Crystal record: Hf3Zr2SSe9 (P3m1)

The starting structure is that of HfSe2 (P-3m1), with 2/5 of the Hf replaced by Zr and 1/10 of the Se replaced by S in one ordered arrangement.

Method
The geometry is from r2SCAN+D3(BJ) (VASP, 450 eV cutoff) under symmetry constraints. Single-point runs followed with the hybrid HSE06+D3(BJ) (VASP). Values from rev-vdW-DF2 (VASP) follow a separate relaxation.

Computing times, on virtual CPUs of a shared AMD EPYC server
Method | k-points | One run
r2SCAN+D3(BJ) (VASP) | 9×9×1 | not given
r2SCAN+D3(BJ) (GPAW) | 9×9×1 | 13 min on 8 CPUs
rev-vdW-DF2 (VASP) | 9×9×1 | not given
MN12-L (VASP) | 9×9×1 | not given
r2SCAN+rVV10 (VASP) | 9×9×1 | not given
r2SCANh (VASP) | 5×5×1 | not given
HSE06+D3(BJ) (VASP) | 5×5×1 | not given
One run is the wall time to compute the 15-atom cell from scratch, at fixed geometry with those k-points, plus any analysis of its bands, orbitals and charges, which differs between methods.

The formation energy's elemental references include the S8 molecule.

Structure
The crystal is trigonal (P3m1). Its primitive cell in extended XYZ format, in Å:
15
Lattice="3.7474 0 0 -1.8737 3.2454 0 0 0 30.7772" pbc="T T T"
S 0 2.164 1.469
Se 1.874 1.082 4.5
Se 1.874 1.082 10.727
Se 0 2.164 7.668
Se 1.874 1.082 16.923
Se 0 2.164 13.832
Se 1.874 1.082 23.087
Se 0 2.164 20.027
Se 1.874 1.082 29.321
Se 0 2.164 26.256
Zr 0 0 6.084
Zr 0 0 24.672
Hf 0 0 0.119
Hf 0 0 12.28
Hf 0 0 18.475

Properties
Band gap (eV): r2SCAN+D3(BJ) gives 0.65, HSE06+D3(BJ) gives 1.01, rev-vdW-DF2 gives 0.23
Formation energy (eV/atom): r2SCAN+D3(BJ) gives −1.601, rev-vdW-DF2 gives −1.392
Volume per atom (Å³): r2SCAN+D3(BJ) gives 24.95, rev-vdW-DF2 gives 24.66
Harmonic-mean electron mass (m_e): r2SCAN+D3(BJ) gives 0.533

In r2SCAN+D3(BJ) the gap is indirect; the valence edge is mainly Se p; the conduction edge is mainly Zr d.

Stability
At 0 K, the machine-learned potential PET-OMat-S+D3(BJ) finds no imaginary vibration in a supercell of 60 atoms.